Relaxed structures: Al2Ni

One point defect at a time was put into Al2Ni: Al vacancy; H interstitial. The perfect cell has 27 atoms. Its lattice was held, and the atoms relaxed.

A neutral Al vacancy in Al2Ni (P-3m1), 27-atom cell, relaxed in PBEsol (VASP):
{"group": "R3m", "cell": {"a": 8.345, "c": 18.161}, "sites": [["Al", "3a", 0, 0, 0.287], ["Al", "3a", 0, 0, 0.9538], ["Al", "9b", 0.2215, 0.4429, 0.4921], ["Al", "9b", 0.2215, 0.443, 0.1571], ["Al", "9b", 0.2222, 0.1111, 0.1566], ["Al", "18c", 0.0071, 0.3401, 0.2869], ["Ni", "9b", 0.1083, 0.5542, 0.0549], ["Ni", "9b", 0.1089, 0.5545, 0.7212], ["Ni", "9b", 0.1103, 0.2205, 0.7241]]}

A neutral H interstitial in Al2Ni (P-3m1), 27-atom cell, relaxed in PBEsol (VASP):
{"group": "R3m", "cell": {"a": 8.345, "c": 18.161}, "sites": [["Al", "3a", 0, 0, 0.2911], ["Al", "3a", 0, 0, 0.6208], ["Al", "3a", 0, 0, 0.9563], ["Al", "9b", 0.2204, 0.4408, 0.4964], ["Al", "9b", 0.2211, 0.1106, 0.1618], ["Al", "9b", 0.2218, 0.4436, 0.1606], ["Al", "18c", 0.0007, 0.334, 0.9567], ["H", "3a", 0, 0, 0.7369], ["Ni", "9b", 0.1055, 0.5527, 0.3926], ["Ni", "9b", 0.1099, 0.5549, 0.0592], ["Ni", "9b", 0.1108, 0.2215, 0.0588]]}
